Relaxed structures: TiNi6Zn

One point defect at a time was put into TiNi6Zn: Ti vacancy; Zn vacancy. The perfect cell has 32 atoms. Its lattice was held, and the atoms relaxed.

A neutral Ti vacancy in TiNi6Zn (P4/mmm), 32-atom cell, spin-polarized, relaxed in r2SCAN:
{"group": "I4/mmm", "cell": {"a": 7.127, "c": 14.105}, "sites": [["Ni", "8f", 0.25, 0.25, 0.25], ["Ni", "8h", 0.2422, 0.2422, 0], ["Ni", "16n", 0, 0.2453, 0.1227], ["Ni", "16n", 0, 0.2528, 0.376], ["Ti", "2b", 0, 0, 0.5], ["Ti", "4e", 0, 0, 0.2515], ["Zn", "4c", 0, 0.5, 0], ["Zn", "4d", 0, 0.5, 0.25]]}

A neutral Ti vacancy in TiNi6Zn (P4/mmm), 32-atom cell, spin-polarized, relaxed in PBEsol:
{"group": "I4/mmm", "cell": {"a": 7.104, "c": 14.042}, "sites": [["Ni", "8f", 0.25, 0.25, 0.25], ["Ni", "8h", 0.2421, 0.2421, 0], ["Ni", "16n", 0, 0.2459, 0.123], ["Ni", "16n", 0, 0.2526, 0.3761], ["Ti", "2b", 0, 0, 0.5], ["Ti", "4e", 0, 0, 0.2513], ["Zn", "4c", 0, 0.5, 0], ["Zn", "4d", 0, 0.5, 0.25]]}

A neutral Zn vacancy in TiNi6Zn (P4/mmm), 32-atom cell, spin-polarized, relaxed in r2SCAN:
{"group": "I4/mmm", "cell": {"a": 7.127, "c": 14.105}, "sites": [["Ni", "8f", 0.25, 0.25, 0.25], ["Ni", "8h", 0.2462, 0.2462, 0], ["Ni", "16n", 0, 0.2447, 0.1223], ["Ni", "16n", 0, 0.2502, 0.3754], ["Ti", "4c", 0, 0.5, 0], ["Ti", "4d", 0, 0.5, 0.25], ["Zn", "2b", 0, 0, 0.5], ["Zn", "4e", 0, 0, 0.2499]]}

A neutral Zn vacancy in TiNi6Zn (P4/mmm), 32-atom cell, spin-polarized, relaxed in PBEsol:
{"group": "I4/mmm", "cell": {"a": 7.104, "c": 14.042}, "sites": [["Ni", "8f", 0.25, 0.25, 0.25], ["Ni", "8h", 0.2467, 0.2467, 0], ["Ni", "16n", 0, 0.2445, 0.1222], ["Ni", "16n", 0, 0.2501, 0.3753], ["Ti", "4c", 0, 0.5, 0], ["Ti", "4d", 0, 0.5, 0.25], ["Zn", "2b", 0, 0, 0.5], ["Zn", "4e", 0, 0, 0.2498]]}
